Relaxed structures: Sn2CGe

Films of Sn2CGe with (100) faces were cut to different thicknesses. Each has the bulk's composition, and bare surfaces. Indices refer to the conventional cell of the ordered crystal (Pmn21). The in-plane lattice was held at the bulk's, and all atoms relaxed.

The (100) surface of Sn2CGe (Pmn21), 3.9 Å film, relaxed in PBEsol:
8
Lattice="7.9967 0 0 0 5.5028 0 0 0 14.9439" pbc="T T F"
Ge 7.058 5.328 5.766
C 2.994 5.232 6.983
Sn 4.922 4.358 7.101
Sn 1.092 4.341 7.253
Sn 6.904 1.59 7.691
Sn 3.075 1.607 7.843
C 5.003 2.481 7.96
Ge 0.938 2.576 9.178

The (100) surface of Sn2CGe (Pmn21), 5.8 Å film, relaxed in PBEsol:
12
Lattice="7.9967 0 0 0 5.5028 0 0 0 16.8878" pbc="T T F"
Ge 6.909 0.26 5.848
Sn 1.204 4.488 6.579
Sn 4.952 4.107 6.798
C 3.151 5.258 6.814
Sn 6.674 1.129 8.444
Sn 3.174 1.212 8.444
Ge 0.925 2.627 8.444
C 4.953 2.575 8.444
Sn 4.952 4.107 10.09
C 3.151 5.258 10.073
Sn 1.204 4.488 10.309
Ge 6.909 0.26 11.039

The (100) surface of Sn2CGe (Pmn21), 7.8 Å film, relaxed in PBEsol:
16
Lattice="7.9967 0 0 0 5.5028 0 0 0 18.8316" pbc="T T F"
Ge 6.859 0.25 5.919
Sn 1.21 4.645 6.752
C 3.197 5.309 6.787
Sn 4.942 4.119 6.927
Ge 0.989 2.552 8.247
Sn 3.207 1.168 8.437
Sn 6.665 1.344 8.436
C 4.872 2.626 8.518
C 3.125 5.377 10.314
Sn 4.789 3.919 10.395
Sn 1.332 4.095 10.395
Ge 7.008 5.303 10.584
Sn 3.055 1.367 11.905
C 4.799 2.557 12.045
Sn 6.787 1.893 12.079
Ge 1.137 3.001 12.913
